Crystal record: Mg3CdZn4Te8 (P3m1)

This crystal was built from Mg3CdZn4S8 (P3m1; itself made from ZnS by substitution) by replacing S by Te.

We optimised the atoms and lattice with plane-wave r2SCAN in our DFT code, keeping the symmetry. We then ran the hybrid HSE06 (VASP) on the result.

Computing times, on virtual CPUs of a shared AMD EPYC server
Method | k-points | One run
r2SCAN (our DFT code) | 6×6×1 | 56 s on 2 CPUs
SCAN+rVV10 (VASP) | 6×6×1 | not given
HSE06 (VASP) | 4×4×1 | not given
DD-r2SCANH (our DFT code) | 3×3×1 | 97 s on 2 CPUs
One run is the wall time to compute the 16-atom cell from scratch, at fixed geometry with those k-points, plus any analysis of its bands, orbitals and charges, which differs between methods. One run of DD-r2SCANH (our DFT code) leaves out the run for its permittivity. Semilocal runs correct the energies, forces and stresses of HSE06 (VASP) for a coarse k-mesh, and a single run's time leaves them out.

Spin-orbit coupling is left out of the properties listed below, though the crystal holds Te. For the thermal conductivity, force constants were fitted to randomly displaced supercells, with k-meshes of their own, for the phonons' Boltzmann equation with three-phonon, four-phonon and isotope scattering. The crystal is perfect, ordered and at its 0 K volume, and conduction and scattering by electrons are left out. With r2SCAN or PBEsol, half of about 90 measured crystals came within a fifth and nine in ten within a factor of 2, not counting the softest and most anharmonic, for which no value is given. A random alloy can conduct several times less than an ordered one, and tens of times less if its masses differ widely. A learned potential lacks long-range dipole forces, and is typically 10 to 25% from DFT. The HSE06 k-mesh is coarse, which can put its gap about 0.05 eV off.

The crystal is trigonal (P3m1). Its primitive cell in extended XYZ format, in Å:
16
Lattice="4.4438 0 0 -2.2219 3.8484 0 0 0 29.2876" pbc="T T T"
Mg 0 2.566 3.766
Mg 0 0 29.238
Mg 0 2.566 11.072
Te 0 0 17.36
Te 2.222 1.283 28.228
Te 0 2.566 6.566
Te 2.222 1.283 10.065
Te 0 2.566 24.75
Te 0 2.566 13.873
Te 2.222 1.283 20.821
Te 0 0 2.744
Zn 2.222 1.283 25.575
Zn 2.222 1.283 7.412
Zn 0 0 14.712
Zn 2.222 1.283 18.175
Cd 0 2.566 21.921

Property | Method and value
Band gap (eV) | r2SCAN gives 1.52, HSE06 gives 1.92
Formation energy (eV/atom) | r2SCAN gives −0.729
Volume per atom (Å³) | r2SCAN gives 31.30
Mean lattice thermal conductivity at 300 K (W/(m K)) | r2SCAN gives 5.70

In r2SCAN the gap is direct; the valence edge is mainly Te p; the conduction edge is mainly Zn s and Te s. OptB86b-vdW in the program VASP disagrees on the band gap, giving 0.94 eV. PBEsol in our DFT code disagrees on the band gap, giving 0.98 eV.

At 0 K, r2SCAN finds no imaginary vibration at the zone centre, though PBEsol in our DFT code finds a vibration that is very soft or unstable.